Relaxed structures: HfSn2S5Se

In a sheet of HfSn2S5Se, a fraction x of the S atoms was replaced by Te. Every composition used one cell of 9 atoms with 5 of these sites, and the atoms and the in-plane lattice relaxed.

A sheet of HfSn2S5Se, relaxed in PBE:
9
Lattice="9.8591 0.0008 0 -0.697 3.6405 0 0 0 16.0973" pbc="T T F"
S 0.693 2.02 6.485
S 6.999 3.227 6.544
S 4.228 0.81 6.587
Hf 9.858 0 7.838
Sn 6.356 1.217 8.084
Sn 2.839 2.431 8.056
S 2.059 0.394 9.429
S 4.932 2.831 9.534
Se 8.545 1.636 9.586

A sheet of HfSn2Te2S3Se, relaxed in PBE:
9
Lattice="10.3884 0.0918 0 -0.7009 3.6604 0 0 0 16.2628" pbc="T T F"
Te 0.681 2.028 6.205
S 4.558 0.873 6.598
S 7.567 3.346 6.723
Sn 2.975 2.467 7.958
Sn 6.709 1.284 8.051
Hf 9.64 3.743 8.275
S 2.163 0.414 9.403
Se 9.023 1.728 9.807
Te 5.122 2.878 9.993

A sheet of HfSn2Te3S2Se, relaxed in PBE:
9
Lattice="10.6552 0.095 0 -0.7186 3.7529 0 0 0 16.3367" pbc="T T F"
Te 0.692 2.078 6.418
Te 7.887 3.455 6.403
S 4.593 0.879 6.642
Sn 6.761 1.295 8.016
Sn 3.049 2.529 8.013
Hf 0.039 0.007 8.519
S 2.257 0.432 9.514
Se 9.206 1.763 9.86
Te 5.264 2.953 9.958

A sheet of HfSn2Te4SSe, relaxed in PBE:
9
Lattice="10.9258 0.1322 0 -0.7239 3.7809 0 0 0 16.4105" pbc="T T F"
Te 8.112 3.513 6.338
Te 0.757 2.105 6.528
S 4.695 0.899 6.639
Sn 6.925 1.326 7.938
Sn 3.201 2.573 8.051
Hf 10.095 3.893 8.482
Se 9.384 1.797 9.835
Te 5.522 3.017 9.892
Te 2.319 0.444 9.969

A sheet of HfSn2Te5Se, relaxed in PBE:
9
Lattice="11.1217 0.1305 0 -0.7384 3.8566 0 0 0 16.4844" pbc="T T F"
Te 4.752 0.91 6.23
Te 8.434 3.614 6.475
Te 0.608 2.115 6.704
Sn 7.106 1.361 7.914
Sn 3.158 2.604 8.149
Hf 10.281 3.968 8.705
Te 5.639 3.079 9.787
Se 9.531 1.825 9.977
Te 2.407 0.461 10.06
